Relaxed structures from a DFT study of interstitial H in Si3N4 (P63/m)

They can include metastable forms and reference structures, such as a clean host or a free molecule. Learned potentials proposed many of the starting structures, and made any amorphous part.

A periodic cell (HN96Si72, charge -1), relaxed in r2SCAN:
169
Lattice="0 13.1731 0 11.4083 6.5866 0 -3.8028 6.5866 -11.6244" pbc="T T T"
N -2.43 8.559 -10.896
N 1.016 11.003 -10.901
N 3.803 10.981 -10.898
Si -2.213 11.659 -10.895
Si 5.394 11.656 -10.9
Si 2.421 12.019 -10.904
N -2.39 13.384 -10.888
N 5.207 13.38 -10.894
N 1.37 15.143 -10.904
Si -0.218 15.848 -10.907
Si 7.394 15.85 -10.898
N -2.786 17.593 -10.891
N 0 17.567 -10.893
N 4.821 17.575 -10.896
N 7.601 17.568 -10.893
Si 1.591 18.245 -10.902
Si -1.383 18.608 -10.894
Si 6.217 18.606 -10.898
N 1.416 19.971 -10.905
N 5.179 21.731 -10.895
Si 3.598 22.437 -10.898
N 0.001 8.785 -9.457
N 2.393 12.971 -9.453
Si 2.207 14.694 -9.452
Si 1.383 20.919 -9.45
N -1.411 6.385 -9.441
Si -1.591 8.11 -9.444
N 2.784 8.767 -9.447
Si 0.208 10.503 -9.447
N -1.377 11.206 -9.442
N 6.23 11.207 -9.445
Si -2.422 14.33 -9.442
Si 5.183 14.331 -9.444
N 6.587 15.35 -9.443
N -1.019 15.35 -9.447
N 3.8 15.369 -9.445
Si 4.01 17.086 -9.445
N 2.427 17.792 -9.449
N 6.188 19.554 -9.442
Si 6.011 21.28 -9.442
N 7.603 21.956 -9.435
Si 7.814 23.672 -9.445
Si -1.387 5.432 -7.989
N -2.427 8.559 -7.993
Si 3.585 9.261 -7.986
N 1.017 11.008 -8
N 3.803 10.98 -7.998
Si -2.211 11.656 -7.988
Si 5.394 11.657 -7.992
Si 2.42 12.021 -7.998
N -2.399 13.379 -7.991
N 5.216 13.383 -7.99
N 1.373 15.145 -7.999
Si -0.213 15.85 -7.993
Si 7.4 15.85 -7.991
N -0.003 17.567 -7.994
N 4.818 17.585 -7.993
N 7.604 17.567 -7.993
Si 1.59 18.246 -7.996
Si 6.221 18.605 -7.989
N 1.415 19.971 -8.005
N 5.172 21.728 -7.989
N 8.624 24.163 -7.992
N -0.003 8.793 -6.568
N 2.393 12.976 -6.552
N 2.417 17.762 -6.552
N -1.432 6.38 -6.543
Si 1.367 7.742 -6.537
Si -1.586 8.109 -6.535
N 2.778 8.775 -6.53
Si 0.214 10.504 -6.54
Si 7.816 10.493 -6.538
N -1.373 11.207 -6.543
N 6.239 11.213 -6.543
Si 5.194 14.339 -6.538
Si 2.211 14.697 -6.544
N -1.022 15.336 -6.545
N 3.807 15.37 -6.542
N 6.602 15.351 -6.535
Si 4.008 17.087 -6.539
N 6.19 19.551 -6.535
Si 8.982 20.905 -6.534
Si 6.002 21.277 -6.532
N 7.599 21.949 -6.535
N 1.33 6.75 -5.154
N -0.021 4.369 -5.098
Si 1.567 5.046 -5.102
Si -1.385 5.43 -5.085
N 5.163 8.568 -5.085
Si 3.589 9.325 -5.083
N 1.02 11.014 -5.099
N 3.823 11.03 -5.122
N 8.621 10.985 -5.088
Si 5.41 11.68 -5.09
Si 2.416 12.033 -5.092
N 5.235 13.401 -5.085
N 1.37 15.133 -5.091
N 9.013 15.146 -5.074
Si -0.218 15.833 -5.087
Si 7.427 15.839 -5.08
N 4.808 17.592 -5.083
N 7.615 17.561 -5.085
Si 9.219 18.225 -5.073
Si 6.227 18.597 -5.082
N 9.017 19.955 -5.082
N -1.023 2.158 -3.633
N 2.361 4.534 -3.634
N 6.211 6.378 -3.634
H 3.105 6.807 -3.627
Si 1.75 7.562 -3.633
Si 5.994 8.103 -3.634
N 0.113 8.703 -3.633
N 7.595 8.777 -3.633
N 2.724 9.036 -3.633
Si 0.271 10.405 -3.634
Si 7.813 10.495 -3.633
N 6.236 11.22 -3.634
N 9.975 12.949 -3.633
N 2.398 12.976 -3.634
Si 5.198 14.349 -3.634
Si 2.213 14.7 -3.634
Si 9.921 14.689 -3.633
N 3.807 15.374 -3.635
N 6.606 15.353 -3.633
Si 3.986 17.099 -3.633
N 10.067 17.754 -3.632
Si 8.976 20.907 -3.632
Si -0.218 2.66 -2.179
N -0.022 4.369 -2.167
Si 1.567 5.047 -2.165
Si 6.227 5.424 -2.185
N 5.164 8.569 -2.184
Si 3.59 9.326 -2.184
N 1.02 11.015 -2.169
N 8.621 10.985 -2.178
Si 5.411 11.68 -2.177
Si 2.416 12.033 -2.175
Si 10.023 12.017 -2.18
N 5.236 13.401 -2.184
N 1.37 15.134 -2.177
N 9.014 15.145 -2.191
Si 7.428 15.839 -2.186
N 4.81 17.592 -2.184
N 7.615 17.56 -2.182
Si 9.218 18.226 -2.192
N 9.016 19.956 -2.182
N 1.323 6.75 -2.113
N 3.823 11.031 -2.145
Si 4.008 3.914 -0.729
N 2.418 4.589 -0.715
N 6.192 6.38 -0.733
Si 1.365 7.742 -0.731
Si 8.982 7.733 -0.729
Si 6.002 8.105 -0.737
N 10.386 8.749 -0.721
N -0.003 8.795 -0.7
N 2.778 8.775 -0.738
N 7.599 8.775 -0.729
Si 0.214 10.506 -0.727
Si 7.816 10.492 -0.728
N 6.24 11.213 -0.725
N 2.392 12.977 -0.716
N 9.975 12.965 -0.721
Si 5.195 14.34 -0.731
Si 2.212 14.698 -0.725
Si 9.823 14.695 -0.729
N 3.807 15.37 -0.73
N 6.603 15.352 -0.73
N 10.036 17.796 -0.722

A periodic cell (HN48Si36, charge +1), relaxed in HSE06:
85
Lattice="3.8028 -6.5866 5.8122 -7.6055 0 5.8122 -3.8028 -6.5866 -5.8122" pbc="T T T"
N -2.787 -8.764 -2.176
N -6.19 -6.383 -2.175
N -2.425 -4.62 -2.177
N -1.015 -11.01 -0.724
Si -3.602 -9.267 -0.727
N -5.18 -8.56 -0.724
N -9.009 -6.797 -0.723
N -1.415 -6.79 -0.722
Si -6.217 -5.434 -0.724
Si -1.589 -5.054 -0.721
N -4.819 -4.405 -0.726
N -1.379 -1.976 -0.725
N 0.001 -8.783 0.593
Si -0.21 -10.591 0.74
N -2.796 -8.763 0.734
Si -6.014 -8.106 0.727
Si -8.985 -7.746 0.727
Si -1.458 -7.696 0.742
N -6.187 -6.383 0.729
N -2.428 -4.622 0.732
Si -4.012 -3.912 0.73
N -3.8 -2.197 0.714
Si -2.21 -1.523 0.73
N -7.603 -8.784 0.755
Si -2.431 -12.028 2.186
Si -5.392 -11.661 2.178
N -3.803 -10.982 2.184
N -1.022 -10.998 2.186
Si -3.597 -9.272 2.192
N -5.18 -8.562 2.182
N -9.008 -6.796 2.183
N -1.404 -6.789 2.187
Si -6.216 -5.431 2.178
Si 1.379 -5.423 2.191
Si -9.183 -5.07 2.191
Si -1.591 -5.053 2.187
N -7.599 -4.394 2.184
N -4.819 -4.409 2.182
N 0.002 -4.389 2.184
Si -7.379 -2.683 2.187
Si 0.208 -2.673 2.178
N -1.376 -1.974 2.182
N -6.225 -11.209 3.636
Si -7.811 -10.531 3.627
Si -0.206 -10.502 3.639
N -2.782 -8.763 3.636
N 0.002 -8.784 3.572
Si -5.987 -8.09 3.627
Si 1.595 -8.105 3.639
Si -9.012 -7.731 3.628
Si -1.381 -7.744 3.64
N -6.19 -6.378 3.636
N 1.413 -6.382 3.635
N -2.427 -4.62 3.638
Si -4.01 -3.911 3.634
N -6.586 -2.175 3.638
N -3.8 -2.197 3.638
Si -2.211 -1.522 3.634
Si -5.179 -1.159 3.635
N -7.603 -8.784 3.718
Si -5.382 -11.664 5.085
N -3.798 -10.981 5.091
Si -3.577 -9.271 5.092
N -5.166 -8.552 5.089
N -1.401 -6.798 5.088
Si -6.219 -5.42 5.085
Si 1.37 -5.441 5.091
Si -1.592 -5.072 5.089
N -7.603 -4.391 5.091
N -4.818 -4.408 5.088
N 0 -4.394 5.091
Si -7.394 -2.672 5.089
H -7.606 -8.78 5.317
N -6.222 -11.217 6.546
N -2.783 -8.76 6.544
Si -1.376 -7.743 6.543
N -6.186 -6.371 6.545
N 1.417 -6.383 6.544
N -2.428 -4.623 6.541
Si -4.008 -3.913 6.538
N -6.588 -2.172 6.542
Si -5.931 -8.064 6.553
N -5.174 -8.565 7.999
N -1.404 -6.796 7.995
N -4.82 -4.407 7.994

A periodic cell (HN48Si36, net moment 1 μB), relaxed in HSE06:
85
Lattice="3.8028 -6.5866 5.8122 -7.6055 0 5.8122 -3.8028 -6.5866 -5.8122" pbc="T T T"
N -2.786 -8.763 -2.18
N -6.212 -6.391 -2.181
N -2.435 -4.668 -2.17
N -1.02 -10.995 -0.717
Si -3.595 -9.262 -0.728
N -5.18 -8.558 -0.73
N -9.008 -6.808 -0.736
N -1.406 -6.801 -0.725
Si -6.222 -5.433 -0.734
Si -1.593 -5.08 -0.719
N -4.821 -4.415 -0.739
N -1.372 -1.965 -0.725
N -7.604 -8.787 0.72
N -2.79 -8.762 0.727
N 0.003 -8.771 0.69
Si -6.016 -8.107 0.722
Si -8.984 -7.75 0.721
Si -1.39 -7.744 0.724
N -6.198 -6.382 0.722
N -2.431 -4.623 0.729
Si -4.019 -3.919 0.715
N -3.807 -2.202 0.725
Si -2.218 -1.524 0.727
Si -0.198 -10.507 0.752
Si -2.451 -12.03 2.179
Si -5.409 -11.661 2.176
N -3.822 -10.982 2.178
N -1.061 -11.006 2.177
H 0.789 -9.762 2.176
Si -3.598 -9.268 2.178
N -5.179 -8.556 2.176
N -9.004 -6.808 2.177
N -1.409 -6.797 2.179
Si -6.232 -5.433 2.174
Si 1.38 -5.422 2.179
Si -9.201 -5.089 2.178
Si -1.594 -5.069 2.18
N -7.616 -4.391 2.177
N -4.827 -4.416 2.173
N -0.004 -4.39 2.18
Si -7.398 -2.678 2.178
Si 0.208 -2.674 2.179
N -1.377 -1.971 2.177
N -6.238 -11.216 3.631
Si -7.819 -10.502 3.641
Si -0.201 -10.504 3.604
N -7.603 -8.788 3.63
N -2.789 -8.765 3.629
Si -6.016 -8.107 3.626
Si 1.596 -8.081 3.646
Si -8.983 -7.75 3.633
Si -1.394 -7.738 3.636
N -6.201 -6.381 3.629
N 1.413 -6.366 3.634
N -2.431 -4.623 3.631
Si -4.017 -3.918 3.625
N -6.591 -2.181 3.63
N -3.804 -2.206 3.622
Si -2.216 -1.526 3.63
Si -5.183 -1.166 3.626
N -0.001 -8.766 3.67
Si -5.392 -11.674 5.073
N -3.807 -10.983 5.081
Si -3.593 -9.269 5.083
N -5.173 -8.551 5.08
N -1.424 -6.792 5.087
Si -6.229 -5.425 5.078
Si 1.382 -5.423 5.094
Si -1.596 -5.067 5.086
N -7.613 -4.392 5.085
N -4.826 -4.41 5.08
N -0.006 -4.39 5.088
Si -7.396 -2.677 5.085
N -6.236 -11.26 6.523
N -2.789 -8.767 6.537
Si -6.007 -8.083 6.522
Si -1.384 -7.747 6.536
N -6.194 -6.368 6.535
N 1.391 -6.388 6.537
N -2.437 -4.622 6.536
Si -4.017 -3.912 6.536
N -6.587 -2.179 6.537
N -5.179 -8.533 7.99
N -1.415 -6.799 7.989
N -4.824 -4.407 7.992

A periodic cell (HN48Si36, charge -1), relaxed in HSE06:
85
Lattice="3.8028 -6.5866 5.8122 -7.6055 0 5.8122 -3.8028 -6.5866 -5.8122" pbc="T T T"
N -2.785 -8.754 -2.179
N -6.245 -6.406 -2.181
N -2.404 -4.708 -2.149
Si -6.188 -5.414 -0.756
N -4.787 -4.407 -0.791
N -0.994 -10.976 -0.662
Si -3.591 -9.258 -0.724
N -5.181 -8.558 -0.733
N -8.994 -6.826 -0.749
N -1.403 -6.804 -0.718
Si -1.587 -5.092 -0.712
N -1.371 -1.957 -0.728
N -7.6 -8.781 0.713
N -2.803 -8.749 0.732
N -0.005 -8.733 0.659
Si -6.013 -8.095 0.72
Si -8.98 -7.745 0.719
Si -1.387 -7.745 0.727
N -6.183 -6.37 0.709
N -2.421 -4.615 0.731
Si -4.016 -3.924 0.676
N -3.811 -2.205 0.733
Si -2.227 -1.526 0.72
Si -0.13 -10.474 0.888
Si -2.507 -12.047 2.177
Si -5.437 -11.664 2.178
N -3.863 -10.981 2.176
N -1.157 -11.035 2.179
H 0.69 -10.019 2.179
Si -3.603 -9.271 2.179
N -5.184 -8.548 2.175
N -8.986 -6.811 2.177
N -1.421 -6.787 2.183
Si -6.225 -5.427 2.166
Si 1.391 -5.412 2.189
Si -9.194 -5.082 2.177
Si -1.591 -5.063 2.181
N -7.604 -4.386 2.176
N -4.813 -4.424 2.155
N 0 -4.384 2.184
Si -7.409 -2.671 2.175
Si 0.21 -2.668 2.18
N -1.377 -1.968 2.173
Si -0.133 -10.469 3.472
N -6.246 -11.227 3.636
N -7.599 -8.785 3.624
N -2.803 -8.752 3.628
Si -6.017 -8.103 3.631
Si 1.58 -8.071 3.64
Si -8.975 -7.745 3.637
Si -1.398 -7.732 3.642
N -6.195 -6.373 3.629
N 1.433 -6.346 3.645
N -2.424 -4.614 3.634
Si -4.014 -3.924 3.613
N -6.592 -2.185 3.628
N -3.804 -2.216 3.612
Si -2.22 -1.529 3.627
Si -5.18 -1.177 3.619
Si -7.821 -10.501 3.685
N -0.012 -8.722 3.705
Si -5.379 -11.693 5.065
N -3.794 -10.985 5.066
Si -3.598 -9.27 5.08
N -5.176 -8.546 5.085
N -1.449 -6.781 5.093
Si -6.223 -5.421 5.083
Si 1.415 -5.401 5.11
Si -1.592 -5.06 5.091
N -7.606 -4.391 5.096
N -4.822 -4.403 5.077
N 0.001 -4.385 5.093
Si -7.401 -2.675 5.084
N -6.207 -11.308 6.499
N -2.791 -8.768 6.534
Si -6.023 -8.081 6.534
Si -1.386 -7.749 6.53
N -6.178 -6.354 6.543
N 1.354 -6.399 6.531
N -2.449 -4.62 6.536
Si -4.021 -3.903 6.543
N -6.586 -2.175 6.537
N -5.176 -8.519 7.993
N -1.426 -6.803 7.985
N -4.819 -4.389 8.008

A periodic cell (HN48Si36, charge +1), relaxed in DD-RSH-CAM:
85
Lattice="3.8028 -6.5866 5.8122 -7.6055 0 5.8122 -3.8028 -6.5866 -5.8122" pbc="T T T"
N -2.792 -8.766 -2.176
N -6.189 -6.378 -2.176
N -2.421 -4.622 -2.177
N -1.01 -11.01 -0.723
Si -3.609 -9.267 -0.728
N -5.184 -8.556 -0.723
N -9.01 -6.803 -0.723
N -1.417 -6.795 -0.722
Si -6.214 -5.43 -0.724
Si -1.586 -5.058 -0.721
N -4.813 -4.403 -0.726
N -1.383 -1.972 -0.726
N 0.001 -8.783 0.594
Si -0.203 -10.592 0.739
N -2.803 -8.765 0.734
Si -6.016 -8.101 0.727
Si -8.988 -7.751 0.727
Si -1.463 -7.701 0.741
N -6.186 -6.377 0.729
N -2.423 -4.624 0.731
Si -4.006 -3.912 0.73
N -3.801 -2.197 0.715
Si -2.212 -1.518 0.73
N -7.603 -8.784 0.754
Si -2.427 -12.023 2.186
Si -5.39 -11.666 2.178
N -3.803 -10.982 2.184
N -1.015 -10.997 2.185
Si -3.603 -9.272 2.192
N -5.184 -8.558 2.184
N -9.009 -6.802 2.184
N -1.406 -6.795 2.186
Si -6.213 -5.426 2.178
Si 1.383 -5.417 2.191
Si -9.181 -5.076 2.191
Si -1.588 -5.059 2.187
N -7.599 -4.394 2.184
N -4.814 -4.407 2.182
N 0.002 -4.39 2.184
Si -7.385 -2.683 2.186
Si 0.202 -2.673 2.178
N -1.38 -1.971 2.182
N -6.221 -11.213 3.636
Si -7.804 -10.531 3.629
Si -0.2 -10.503 3.638
N -2.787 -8.766 3.636
N 0.002 -8.784 3.574
Si -5.99 -8.085 3.629
Si 1.592 -8.1 3.638
Si -9.015 -7.737 3.629
Si -1.385 -7.749 3.639
N -6.189 -6.373 3.636
N 1.413 -6.377 3.635
N -2.423 -4.623 3.637
Si -4.004 -3.911 3.634
N -6.591 -2.177 3.637
N -3.8 -2.197 3.637
Si -2.214 -1.517 3.634
Si -5.183 -1.164 3.635
N -7.603 -8.784 3.721
Si -5.379 -11.67 5.085
N -3.798 -10.982 5.091
Si -3.582 -9.271 5.091
N -5.169 -8.549 5.089
N -1.402 -6.804 5.087
Si -6.215 -5.415 5.084
Si 1.373 -5.436 5.091
Si -1.59 -5.077 5.089
N -7.602 -4.39 5.09
N -4.812 -4.405 5.088
N 0 -4.394 5.091
Si -7.4 -2.671 5.088
H -7.606 -8.781 5.323
N -6.218 -11.222 6.546
N -2.788 -8.763 6.544
Si -1.38 -7.748 6.543
N -6.184 -6.365 6.545
N 1.417 -6.378 6.543
N -2.424 -4.627 6.541
Si -4.002 -3.913 6.539
N -6.593 -2.175 6.541
Si -5.933 -8.058 6.551
N -5.178 -8.56 7.997
N -1.405 -6.801 7.995
N -4.814 -4.405 7.996

A periodic cell (HN48Si36, net moment 1 μB), relaxed in DD-RSH-CAM:
85
Lattice="3.8028 -6.5866 5.8122 -7.6055 0 5.8122 -3.8028 -6.5866 -5.8122" pbc="T T T"
N -2.791 -8.766 -2.18
N -6.211 -6.385 -2.181
N -2.431 -4.668 -2.172
N -1.016 -10.995 -0.721
Si -3.601 -9.262 -0.728
N -5.184 -8.555 -0.73
N -9.01 -6.812 -0.735
N -1.408 -6.805 -0.725
Si -6.221 -5.429 -0.733
Si -1.592 -5.085 -0.722
N -4.818 -4.414 -0.735
N -1.377 -1.961 -0.725
Si -0.195 -10.509 0.747
N -7.604 -8.787 0.72
N -2.795 -8.765 0.727
N 0.003 -8.773 0.692
Si -6.018 -8.102 0.723
Si -8.988 -7.755 0.721
Si -1.393 -7.749 0.723
N -6.198 -6.377 0.723
N -2.426 -4.627 0.727
Si -4.012 -3.918 0.717
N -3.807 -2.201 0.725
Si -2.22 -1.518 0.727
Si -2.445 -12.024 2.179
Si -5.405 -11.665 2.176
N -3.821 -10.982 2.179
N -1.052 -11.004 2.177
H 0.792 -9.76 2.176
Si -3.603 -9.268 2.177
N -5.184 -8.553 2.176
N -9.006 -6.814 2.177
N -1.41 -6.803 2.179
Si -6.227 -5.428 2.174
Si 1.383 -5.417 2.178
Si -9.196 -5.095 2.178
Si -1.591 -5.074 2.18
N -7.614 -4.391 2.178
N -4.821 -4.414 2.174
N -0.005 -4.39 2.179
Si -7.404 -2.677 2.178
Si 0.202 -2.674 2.178
N -1.381 -1.968 2.178
N -6.233 -11.219 3.631
Si -7.812 -10.503 3.64
Si -0.198 -10.505 3.609
N -7.603 -8.787 3.63
N -2.794 -8.767 3.629
Si -6.019 -8.102 3.626
Si 1.594 -8.076 3.646
Si -8.987 -7.755 3.633
Si -1.397 -7.744 3.636
N -6.2 -6.376 3.63
N 1.413 -6.361 3.633
N -2.427 -4.626 3.631
Si -4.01 -3.918 3.626
N -6.596 -2.183 3.63
N -3.805 -2.205 3.623
Si -2.219 -1.52 3.631
Si -5.186 -1.17 3.627
N -0.001 -8.768 3.667
Si -5.391 -11.678 5.075
N -3.807 -10.983 5.081
Si -3.6 -9.268 5.082
N -5.178 -8.548 5.08
N -1.424 -6.798 5.087
Si -6.226 -5.42 5.078
Si 1.384 -5.42 5.093
Si -1.594 -5.073 5.086
N -7.613 -4.392 5.085
N -4.821 -4.408 5.081
N -0.006 -4.39 5.087
Si -7.403 -2.677 5.085
N -6.232 -11.26 6.525
N -2.794 -8.769 6.537
Si -6.011 -8.077 6.522
Si -1.387 -7.751 6.536
N -6.193 -6.363 6.534
N 1.393 -6.382 6.537
N -2.432 -4.626 6.536
Si -4.011 -3.913 6.536
N -6.593 -2.182 6.537
N -5.183 -8.53 7.99
N -1.415 -6.804 7.989
N -4.819 -4.405 7.992

A periodic cell (HN48Si36, charge -1), relaxed in DD-RSH-CAM:
85
Lattice="3.8028 -6.5866 5.8122 -7.6055 0 5.8122 -3.8028 -6.5866 -5.8122" pbc="T T T"
N -2.791 -8.757 -2.179
N -6.243 -6.4 -2.182
N -2.4 -4.708 -2.152
Si -6.187 -5.411 -0.755
N -4.784 -4.407 -0.787
N -0.991 -10.976 -0.666
Si -3.597 -9.258 -0.724
N -5.185 -8.555 -0.732
N -8.996 -6.829 -0.748
N -1.405 -6.808 -0.719
Si -1.586 -5.096 -0.716
N -1.376 -1.954 -0.728
N -7.6 -8.781 0.714
N -2.807 -8.751 0.731
N -0.006 -8.733 0.663
Si -6.016 -8.091 0.721
Si -8.984 -7.75 0.719
Si -1.39 -7.749 0.726
N -6.183 -6.366 0.711
N -2.416 -4.619 0.728
Si -4.009 -3.923 0.677
N -3.811 -2.204 0.732
Si -2.229 -1.52 0.72
Si -0.126 -10.475 0.887
Si -2.5 -12.041 2.177
Si -5.432 -11.668 2.179
N -3.86 -10.982 2.176
N -1.15 -11.034 2.179
H 0.691 -10.026 2.179
Si -3.608 -9.271 2.179
N -5.188 -8.545 2.176
N -8.988 -6.817 2.177
N -1.423 -6.792 2.182
Si -6.22 -5.422 2.166
Si 1.394 -5.407 2.189
Si -9.189 -5.089 2.177
Si -1.589 -5.068 2.18
N -7.602 -4.385 2.176
N -4.808 -4.421 2.157
N -0.001 -4.384 2.184
Si -7.413 -2.67 2.174
Si 0.203 -2.668 2.18
N -1.381 -1.965 2.174
Si -0.13 -10.47 3.473
N -6.24 -11.23 3.637
N -7.599 -8.785 3.625
N -2.807 -8.754 3.628
Si -6.02 -8.098 3.631
Si 1.578 -8.067 3.639
Si -8.979 -7.751 3.637
Si -1.4 -7.737 3.642
N -6.194 -6.368 3.629
N 1.433 -6.342 3.643
N -2.42 -4.617 3.634
Si -4.007 -3.923 3.614
N -6.596 -2.186 3.628
N -3.805 -2.214 3.613
Si -2.223 -1.524 3.628
Si -5.184 -1.18 3.621
Si -7.814 -10.501 3.684
N -0.012 -8.722 3.701
Si -5.377 -11.697 5.068
N -3.795 -10.984 5.067
Si -3.604 -9.268 5.08
N -5.18 -8.542 5.086
N -1.448 -6.786 5.093
Si -6.22 -5.416 5.083
Si 1.416 -5.398 5.11
Si -1.589 -5.066 5.091
N -7.606 -4.391 5.095
N -4.816 -4.401 5.077
N 0.001 -4.385 5.093
Si -7.407 -2.675 5.083
N -6.202 -11.308 6.502
N -2.796 -8.769 6.533
Si -6.027 -8.075 6.534
Si -1.389 -7.753 6.53
N 1.356 -6.394 6.531
N -6.179 -6.349 6.542
N -2.443 -4.623 6.536
Si -4.014 -3.904 6.543
N -6.592 -2.178 6.537
N -5.179 -8.515 7.993
N -1.426 -6.808 7.986
N -4.814 -4.389 8.007
